Crystal record: Rb2VAs (P212121)

The starting structure is that of KAs (P212121), with the As on one of its sites replaced by V, and K replaced by Rb.

Method
VASP relaxed the atoms and the lattice in PBE, with PBE PAW potentials (V_pv, As, Rb_sv), a 520 eV cutoff, Gaussian smearing of 0.1 eV and 4×3×2 k-points along the computed cell's own vectors. The spins are collinear and spin–orbit coupling is left out, so no moment has an orbital part. An atom's moment is the part within a sphere round it, so the atoms' moments needn't add up to the cell's. In a test, such moments on V to Ni lay typically 0.2 to 0.4 μB from measured ordered moments. In a test, a search of spin orders like the one below ended with antiparallel spins for three in four known antiferromagnets, and with parallel ones for seven in eight ferromagnets.

Computing times, on virtual CPUs of a shared server
Method | k-points | Work | Runs | Total CPU time
PBE (VASP) | 4×3×2 | 1 cell of 16 atoms, relaxed | 14 | 8.1 h
A total includes any relaxation, mostly from another method's geometry, and further runs for band edges, spin states, other properties or references, whose cells and meshes can differ.

The atoms moved far, or the cell changed much in shape, as it relaxed. So its bonds may not be those of the starting structure. The PBE formation energy is against the pure elements, each relaxed by the same method, and has no fitted corrections. In a test on known compounds, such values lay typically 0.05 eV per atom from measured enthalpies, and over 0.18 in one case of ten.

Structure
The crystal is orthorhombic (P212121). Its 16-atom cell in JSON:
{"lattice_angstrom": [[6.0298, 0.0, 0.0], [0.0, 8.1223, 0.0], [0.0, 0.0, 14.175]], "species": ["V", "V", "V", "V", "As", "As", "As", "As", "Rb", "Rb", "Rb", "Rb", "Rb", "Rb", "Rb", "Rb"], "fractional": [[0.3611, 0.2682, 0.5277], [0.8611, 0.2318, 0.4723], [0.6389, 0.7682, 0.9723], [0.1389, 0.7318, 0.0277], [0.6045, 0.4627, 0.4415], [0.1045, 0.0373, 0.5585], [0.3955, 0.9627, 0.0585], [0.8955, 0.5373, 0.9415], [0.8621, 0.3838, 0.7013], [0.3621, 0.1162, 0.2987], [0.1379, 0.8838, 0.7987], [0.6379, 0.6162, 0.2013], [0.1033, 0.662, 0.418], [0.6033, 0.838, 0.582], [0.8967, 0.162, 0.082], [0.3967, 0.338, 0.918]]}

Spin moments in μB, in the same order of atoms:
PBE: 2.57 2.57 −2.57 −2.57 −0.11 −0.11 0.11 0.11 0.02 0.02 −0.02 −0.02 0.01 0.01 −0.01 −0.01

Results
Net spin moment of the 16-atom cell: PBE gives 0.00 μB
Formation energy: PBE gives 0.121 eV/atom
Volume: PBE gives 43.39 Å³ per atom

In PBE the state given has antiparallel spins that cancel, and no gap or one of under 0.1 eV. Its spins started with sizes of 2.5 μB on V. The crystal was first relaxed from a start with parallel spins, and two other patterns of signs were then tried at that geometry. The lower lay 6 meV per atom of V below the first state, so it was relaxed in its turn and is the one given. The first had parallel spins, with a net moment of 13.20 μB for this cell. So small a difference leaves the true order open. The relaxation kept the symmetry of the atoms and their starting spins. Any distortions of under 0.02 Å were then averaged out.

As the formation energy is positive, the crystal is unstable against its elements in this method.